HfTaW4 (Cmmm)

HfTaW4 was derived from TiTaW4 (Cmmm) by replacing Ti by Hf.

We optimised the atoms and lattice with plane-wave r2SCAN in our DFT code, keeping the symmetry. For comparison we relaxed it with the hybrid HSE06 (our DFT code).

Computing times, on virtual CPUs of a shared AMD EPYC server
Method | k-points | One run
r2SCAN (our DFT code) | 9×9×8 | 68 s on 1 CPU
TM (VASP) | 9×9×8 | not given
LAK (VASP) | 9×9×8 | not given
HSE06 (our DFT code) | 7×7×7 | 41 s on 6 CPUs
One run is the wall time to compute the 6-atom cell from scratch, at fixed geometry with those k-points, plus any analysis of its bands, orbitals and charges, which differs between methods.

The plasma energy is the unscreened one, from the bands' slopes on the Fermi surface, which was sampled on a fine grid of its own, and not on the k-mesh. It is not the plasmon's energy, which is shifted by transitions between bands. Among metals that have been measured, Drude fits to optical data mostly come within 10% of such values for simple and noble metals. They are up to about 40% lower for transition metals and their compounds, and lower still for strongly correlated ones. The mean over directions is a root mean square. Spin-orbit coupling can matter with Hf, Ta and W: in tests on metals with 5d elements, it lowered the plasma energy by 5% typically and 17% at most. The resistivity is only the part that phonons cause in a perfect, ordered crystal, by the Boltzmann equation with harmonic phonons and no thermal expansion. In tests, half of 74 compounds measured 1.1 to 2 times r2SCAN's value, or 1.2 to 2.1 times PBEsol's, in part from their defects. A quarter measured more, carbides often several times as much, and a few about a third less than was computed. Spin-orbit coupling is left out, and can matter with Hf or Ta or W: in tests with Ta, W, Re, Ir and Pt, leaving it out put the resistivity 4 to 36% low. The mean over directions is the inverse of the mean conductivity, and is near a polycrystal's value. HSE06 tends to make a metal's bands too wide and its moments too large, so a GGA is often nearer to measurement.

The crystal is orthorhombic, Cmmm (No. 65), with a = 4.539 Å, b = 9.857 Å, c = 4.543 Å. Its sites are Hf 2a (0, 0, 0); Ta 2c (0, 1/2, 1/2); W 4i (0, 0.324, 0), 4j (0, 0.174, 1/2).

Property | r2SCAN | HSE06
Formation energy (eV/atom) | −0.033 | −0.008
Volume per atom (Å³) | 16.94 | 16.93
Resistivity from phonons at 300 K (mean over directions), in μΩ cm | 9.36 | n/a
Drude plasma energy (mean over directions), in eV | 5.68 | n/a

It has no band gap in r2SCAN. It has none in HSE06 either.

At 0 K, r2SCAN finds no imaginary vibration in a supercell of 162 atoms.